Relaxed structures: Ni3In

Films of Ni3In with (311) faces were cut to different thicknesses. Each has the bulk's composition, and bare surfaces. The in-plane lattice was held at the bulk's, and all atoms relaxed.

The (311) surface of Ni3In (Pm-3m), 4.4 Å film, spin-polarized, relaxed in PBEsol:
16
Lattice="5.2085 0 0 -2.6043 8.6374 0 0 0 16.3314" pbc="T T F"
In 0 6.644 6.27
In 2.604 4.154 6.659
Ni 2.604 6.713 6.875
Ni 0 4.108 7.167
Ni 1.228 2.007 7.286
Ni 3.98 2.007 7.286
Ni -1.225 8.383 7.819
Ni 1.225 8.383 7.819
Ni -1.225 5.751 8.513
Ni 1.225 5.751 8.513
Ni 1.376 3.489 9.045
Ni 3.832 3.489 9.045
Ni 2.604 1.389 9.165
Ni 2.604 7.421 9.457
In 0 1.343 9.673
In 0 7.49 10.062

The (311) surface of Ni3In (Pm-3m), 4.4 Å film, spin-polarized, relaxed in r2SCAN (doubtful):
16
Lattice="5.2308 0 0 -2.6154 8.6744 0 0 0 16.3314" pbc="T T F"
In 0 6.713 6.227
In 2.615 4.185 6.641
Ni 2.615 6.764 6.84
Ni 0 4.126 7.171
Ni 1.242 2.014 7.285
Ni 3.989 2.014 7.285
Ni -1.229 8.4 7.857
Ni 1.229 8.4 7.857
Ni -1.229 5.794 8.475
Ni 1.229 5.794 8.475
Ni 1.374 3.506 9.046
Ni 3.857 3.506 9.046
Ni 2.615 1.394 9.161
Ni 2.615 7.43 9.492
In 0 1.335 9.691
In 0 7.482 10.104

The (311) surface of Ni3In (Pm-3m), 5.6 Å film, spin-polarized, relaxed in PBEsol:
20
Lattice="5.2085 0 0 -2.6043 8.6374 0 0 0 17.4419" pbc="T T F"
In 0 6.327 6.428
Ni 1.376 1.851 6.668
Ni 3.832 1.851 6.668
Ni 2.604 6.594 6.858
In 2.604 4.034 7.264
Ni 0 3.943 7.679
Ni -1.21 8.264 7.723
Ni 1.21 8.264 7.723
In 0 1.57 8.721
Ni 2.604 1.57 8.721
Ni -1.302 5.889 8.721
Ni 1.302 5.889 8.721
Ni 1.394 3.514 9.718
Ni 3.814 3.514 9.718
Ni 2.604 7.835 9.763
In 0 7.744 10.178
Ni 0 5.185 10.583
Ni 1.376 1.29 10.773
Ni 3.832 1.29 10.773
In 2.604 5.452 11.013

The (311) surface of Ni3In (Pm-3m), 5.6 Å film, spin-polarized, relaxed in r2SCAN (doubtful):
20
Lattice="5.2308 0 0 -2.6154 8.6744 0 0 0 17.4419" pbc="T T F"
In 0 6.382 6.415
Ni 1.392 1.836 6.655
Ni 3.839 1.836 6.655
Ni 2.615 6.623 6.832
In 2.615 4.045 7.221
Ni 0 3.939 7.61
Ni -1.225 8.275 7.767
Ni 1.225 8.275 7.767
In 0 1.577 8.721
Ni 2.615 1.577 8.721
Ni -1.308 5.914 8.721
Ni 1.308 5.914 8.721
Ni 1.391 3.554 9.675
Ni 3.84 3.554 9.675
Ni 2.615 7.89 9.832
In 0 7.784 10.221
Ni 0 5.205 10.61
Ni 1.392 1.319 10.787
Ni 3.839 1.319 10.787
In 2.615 5.446 11.026

The (311) surface of Ni3In (Pm-3m), 6.7 Å film, spin-polarized, relaxed in PBEsol:
24
Lattice="5.2085 0 0 -2.6043 8.6374 0 0 0 18.5523" pbc="T T F"
In 0 6.347 6.476
Ni 1.328 1.931 6.733
Ni 3.88 1.931 6.733
Ni 2.604 6.556 6.918
In 2.604 4.034 7.32
Ni -1.291 8.362 7.565
Ni 1.291 8.362 7.565
Ni 0 3.91 7.669
Ni 2.604 1.69 8.813
Ni -1.3 5.811 8.761
Ni 1.3 5.811 8.761
In 0 1.565 8.856
Ni 2.604 7.733 9.74
In 0 7.858 9.697
Ni 1.3 3.612 9.791
Ni 3.908 3.612 9.791
Ni 0 5.513 10.884
Ni 1.291 1.06 10.987
Ni 3.917 1.06 10.987
In 2.604 5.388 11.232
Ni 2.604 2.867 11.635
Ni -1.328 7.492 11.819
Ni 1.328 7.492 11.819
In 0 3.076 12.077

The (311) surface of Ni3In (Pm-3m), 6.7 Å film, spin-polarized, relaxed in r2SCAN (doubtful):
24
Lattice="5.2308 0 0 -2.6154 8.6744 0 0 0 18.5523" pbc="T T F"
In 0 6.371 6.466
Ni 1.365 1.917 6.715
Ni 3.866 1.917 6.715
Ni 2.615 6.576 6.903
In 2.615 4.053 7.298
Ni -1.299 8.377 7.572
Ni 1.299 8.377 7.572
Ni 0 3.922 7.651
In 0 1.576 8.84
Ni 2.615 1.678 8.794
Ni -1.314 5.836 8.772
Ni 1.314 5.836 8.772
In 0 7.887 9.712
Ni 1.314 3.627 9.78
Ni 3.917 3.627 9.78
Ni 2.615 7.785 9.759
Ni 0 5.541 10.901
Ni 1.299 1.086 10.98
Ni 3.932 1.086 10.98
In 2.615 5.41 11.255
Ni 2.615 2.887 11.649
Ni -1.365 7.545 11.837
Ni 1.365 7.545 11.837
In 0 3.091 12.087
